Relaxed structures: SnGeSe4

Sheets with different numbers of (100) layers were taken from layered SnGeSe4, stacked as in the bulk. Indices refer to the conventional cell of the ordered crystal (C2/m). On the hexagonal axes of the simpler crystal in which Ge and Sn aren't told apart, (100) is of the type {0001}. Each sheet stands free in vacuum, and its atoms and in-plane lattice relaxed.

SnGeSe4 (C2/m), relaxed in PBE+D3(BJ) (GPAW):
{"group": "C2/m", "cell": {"a": 13.628, "b": 3.728, "c": 12.874, "beta": 118.97}, "sites": [["Ge", "4i", 0.2458, 0, 0.3778], ["Se", "4i", 0.113, 0, 0.1488], ["Se", "4i", 0.1166, 0.5, 0.8862], ["Se", "4i", 0.1233, 0.5, 0.3979], ["Se", "4i", 0.1267, 0, 0.6344], ["Sn", "4i", 0.2457, 0.5, 0.1272]]}

A sheet of SnGeSe4 (C2/m), 1 layer, relaxed in PBE+D3(BJ) (GPAW):
12
Lattice="3.7082 0 0 0 12.8339 0 0 0 16.2692" pbc="T T F"
Se 1.854 10.667 6.507
Se 0 1.177 6.579
Se 1.854 4.245 6.646
Se 0 7.3 6.58
Ge 1.854 6.316 8.117
Sn 0 9.53 8.109
Sn 1.854 0.014 8.16
Ge 0 3.227 8.152
Se 0 5.299 9.624
Se 1.854 2.243 9.69
Se 1.854 8.367 9.691
Se 0 11.71 9.763

A sheet of SnGeSe4 (C2/m), 2 layers, relaxed in PBE+D3(BJ) (GPAW):
24
Lattice="3.7146 0 0 0 12.8566 0 0 0 22.2331" pbc="T T F"
Se 0 1.179 6.528
Se 1.857 10.637 6.467
Se 0 7.258 6.626
Se 1.857 4.241 6.682
Sn 0 9.523 8.092
Sn 1.857 12.844 8.079
Ge 0 3.201 8.163
Ge 1.857 6.299 8.182
Se 1.857 2.177 9.667
Se 0 5.265 9.676
Se 1.857 8.395 9.703
Se 0 11.727 9.698
Se 0 7.394 12.535
Se 1.857 10.726 12.531
Se 0 0.999 12.557
Se 1.857 4.087 12.566
Ge 0 3.063 14.07
Sn 0 9.597 14.141
Ge 1.857 12.822 14.051
Sn 1.857 6.276 14.155
Se 1.857 2.023 15.551
Se 0 11.863 15.607
Se 0 5.085 15.705
Se 1.857 8.484 15.766
